Relaxed structures: Hg2MgS2Se

Films of Hg2MgS2Se with (100) faces were cut to different thicknesses. Each has the bulk's composition, and bare surfaces. Indices refer to the conventional cell of the ordered crystal (I-4m2). The in-plane lattice was held at the bulk's, and all atoms relaxed.

The (100) surface of Hg2MgS2Se (I-4m2), 4.2 Å film, relaxed in PBEsol (GPAW):
12
Lattice="4.1972 0 0 0 17.4186 0 0 0 15.0977" pbc="T T F"
Se 0 13.46 6.043
S 0 7.447 6.11
S 0 1.542 6.802
Mg 2.099 8.356 6.852
Hg 2.099 14.479 7.195
Hg 0 11.327 7.509
Hg 2.099 2.618 7.588
Hg 0 5.77 7.903
Mg 0 17.065 8.245
S 2.099 10.252 8.296
S 2.099 16.156 8.987
Se 2.099 4.751 9.055

The (100) surface of Hg2MgS2Se (I-4m2), 6.3 Å film, relaxed in PBEsol (GPAW):
18
Lattice="4.1972 0 0 0 17.4186 0 0 0 17.1954" pbc="T T F"
Se 0 12.984 6.242
S 0 7.508 6.339
S 0 1.348 6.468
Mg 2.099 8.537 6.837
Hg 2.099 14.311 6.933
Hg 2.099 2.557 6.968
Mg 0 0.122 8.598
Se 2.099 4.632 8.598
Hg 0 6.332 8.598
S 2.099 10.2 8.598
Hg 0 11.728 8.598
S 2.099 16.199 8.598
Hg 2.099 2.557 10.227
Hg 2.099 14.311 10.262
Mg 2.099 8.537 10.358
S 0 1.348 10.728
S 0 7.508 10.857
Se 0 12.984 10.953

The (100) surface of Hg2MgS2Se (I-4m2), 8.4 Å film, relaxed in PBEsol (GPAW):
24
Lattice="4.1972 0 0 0 17.4186 0 0 0 19.2931" pbc="T T F"
S 0 7.629 6.24
Se 0 13.214 6.285
S 0 1.18 6.419
Hg 2.099 2.336 7.012
Mg 2.099 8.515 7.003
Hg 2.099 14.425 7.237
Hg 0 5.953 8.072
Hg 0 11.657 8.366
Mg 0 0.036 8.564
Se 2.099 4.43 8.573
S 2.099 10.215 8.715
S 2.099 16.213 8.929
S 0 7.504 10.364
S 0 1.505 10.578
Mg 2.099 8.745 10.729
Se 0 13.14 10.72
Hg 2.099 2.947 10.927
Hg 2.099 14.662 11.221
Hg 0 5.715 12.056
Hg 0 11.045 12.281
Mg 0 17.225 12.29
S 2.099 9.889 12.874
Se 2.099 4.505 13.008
S 2.099 16.338 13.053
